Relaxed structures: Si11C3

One point defect at a time was put into Si11C3: Si vacancy (site 6 of 11); H interstitial. The perfect cell has 42 atoms. Its lattice was held, and the atoms relaxed.

A neutral H interstitial in Si11C3 (Cm), 42-atom cell, relaxed in r2SCAN:
43
Lattice="0 6.0764 0 -5.2623 3.0382 0 0 -2.0255 20.8788" pbc="T T T"
Si -1.67 0.964 0.681
Si -3.455 4.013 0.761
Si -5.203 7.062 0.761
Si -3.401 1.963 1.685
Si -5.216 5.033 1.722
Si -1.704 5.039 1.722
C -3.152 1.82 3.557
C -1.804 5.033 3.619
C -5.261 5.122 3.619
H -4.026 2.324 4.031
Si -1.643 2.994 4.166
Si -3.414 6.002 4.166
Si -0.64 0.37 4.387
Si -1.756 3.001 6.509
Si -3.476 6.096 6.509
Si -0.041 0.024 6.566
Si -0.004 4.037 7.455
Si -3.499 4.062 7.455
Si -1.774 1.024 7.58
Si -3.523 4.058 9.795
Si -0.014 4.06 9.795
Si -1.78 1.028 9.898
Si -3.549 2.049 10.799
Si -1.768 5.05 10.789
Si -5.258 5.082 10.788
Si -3.513 2.029 13.13
Si -5.248 5.064 13.125
Si -1.748 5.051 13.126
C -5.253 3.032 13.765
C -1.745 3.035 13.762
C -3.498 6.069 13.761
C -5.251 3.032 15.367
C -1.74 3.027 15.365
C -3.494 6.07 15.363
Si -1.736 1.007 15.997
Si -3.495 4.039 15.998
Si -5.239 7.075 15.991
Si -1.718 1.004 18.338
Si -3.483 4.024 18.339
Si -5.209 7.058 18.321
Si -3.475 2.001 19.314
Si -5.225 5.046 19.314
Si -1.704 5.035 19.253

A neutral H interstitial in Si11C3 (Cm), 42-atom cell, relaxed in PBEsol:
43
Lattice="0.0001 5.9906 -0.0001 -5.1881 2.9953 0.0001 -0.0006 -1.9972 21.0649" pbc="T T T"
Si -1.65 0.952 0.65
Si -3.414 3.973 0.739
Si -5.148 6.96 0.739
Si -3.364 1.942 1.698
Si -5.159 4.961 1.765
Si -1.688 4.982 1.764
C -3.163 1.826 3.568
C -0.035 2.087 3.647
C -1.825 4.977 3.647
H -4.052 2.34 4.017
Si -1.67 3.012 4.174
Si -3.443 5.931 4.174
Si -0.786 0.454 4.524
Si -1.686 2.899 6.514
Si -3.354 6.001 6.514
Si -5.136 2.965 6.608
Si -3.37 3.994 7.551
Si -5.144 6.912 7.55
Si -1.671 0.965 7.681
Si -3.449 3.997 9.879
Si -5.186 6.978 9.879
Si -1.738 1.003 9.999
Si -3.493 2.016 10.949
Si -5.158 4.999 10.951
Si -1.72 4.962 10.951
Si -3.452 1.992 13.285
Si -5.162 4.984 13.285
Si -1.71 4.973 13.285
C -5.17 2.983 13.906
C -1.711 2.987 13.902
C -3.438 5.977 13.9
C -5.171 2.986 15.5
C -1.71 2.979 15.497
C -3.437 5.981 15.495
Si -1.709 0.991 16.112
Si -3.442 3.979 16.11
Si -5.161 6.973 16.103
Si -5.138 6.959 18.434
Si -1.706 1.001 18.452
Si -3.448 3.972 18.451
Si -1.689 4.969 19.414
Si -3.438 1.982 19.488
Si -5.165 4.98 19.488
